Computed properties of Hf2CoAu (P4/mmm)

The starting structure is a calculated one from the Alexandria database (agm001140873).

The geometry is from PBEsol (VASP, 450 eV cutoff) under symmetry constraints. Values from the hybrid HSE06 (our DFT code) and the machine-learned potential MACE-MPA-0 follow a separate relaxation.

Computing times, on virtual CPUs of a shared AMD EPYC server
Method | k-points | One run
PBEsol (VASP) | 12×12×5 | not given
v2-sregTM (VASP) | 12×12×5 | not given
r2SCAN (our DFT code) | 12×12×5 | 33 s on 1 CPU
HSE06 (our DFT code) | 10×10×4 | 84 s on 4 CPUs
RPA@r2SCAN (VASP) | n/a | not given
MACE-MPA-0 | n/a | under 1 s on 1 CPU
PBEsol+DMFT (w2dynamics) | 18×18×8 | not given
One run is the wall time to compute the 4-atom cell from scratch, at fixed geometry with those k-points, plus any analysis of its bands, orbitals and charges, which differs between methods. The RPA's time for a cell covers about twenty starts of its program, on the primitive cell and several k-meshes, which count as one run. DMFT's k-points and times are for primitive cells, which can have fewer atoms, and one run covers its bands and all the iterations of its loop.

A machine-learned potential finds that this structure, once disturbed, distorts and gains at least 133 meV per atom. The properties listed below are for a state with no moment on Co. HSE06 tends to make a metal's bands too wide and its moments too large, so a GGA is often nearer to measurement. The density of states is a broadened average over interpolated bands, and can be 20% or more from the value at the Fermi level itself.

Property | Method and value
Formation energy (eV/atom) | PBEsol gives −0.439, HSE06 gives −0.187, MACE-MPA-0 gives −0.414
Volume per atom (Å³) | PBEsol gives 16.86, HSE06 gives 17.43, MACE-MPA-0 gives 17.48
Bulk modulus (GPa) | MACE-MPA-0 gives 146
Density of states at E_F (states/eV per atom) | PBEsol gives 0.88, HSE06 gives 0.70
Shear modulus (GPa) | MACE-MPA-0 gives 36
Debye temperature from elasticity (K) | MACE-MPA-0 gives 205

It has no band gap in PBEsol, and the states at the Fermi level are mainly Hf d and Co d. It has none in HSE06 either. Dynamical mean-field theory (PBEsol+DMFT in w2dynamics; U = 7.3 eV and J = 0.88 eV on Co d) describes the paramagnet at 600 K. Such results depend on U and J. The paramagnet is a Fermi liquid. It has a mass enhancement of 1.2 and no large unscreened d moment.

At 0 K, PBEsol in our DFT code finds no imaginary vibration at the zone centre, though MACE-MPA-0 finds it unstable, with imaginary vibration in a supercell of 64 atoms (down to 48i cm⁻¹). The RPA's numerical error is about 5 meV per atom in a crystal with a clear gap and 15 in one without, or at times three times that, so it doesn't resolve smaller differences. Its formation energies count from magnetic elements whose own energies can be 0.1 to 0.2 eV per atom off. In RPA@r2SCAN (VASP), at the PBEsol geometry and so with some strain energy, this crystal's formation energy from the elements is −0.340 eV/atom.

The crystal is tetragonal (P4/mmm). Its primitive cell in JSON:
{"lattice_angstrom": [[3.1017, 0.0, 0.0], [0.0, 3.1017, 0.0], [0.0, 0.0, 7.0103]], "species": ["Co", "Hf", "Hf", "Au"], "fractional": [[0.5, 0.5, 0.0], [0.0, 0.0, 0.2214], [0.0, 0.0, 0.7786], [0.5, 0.5, 0.5]]}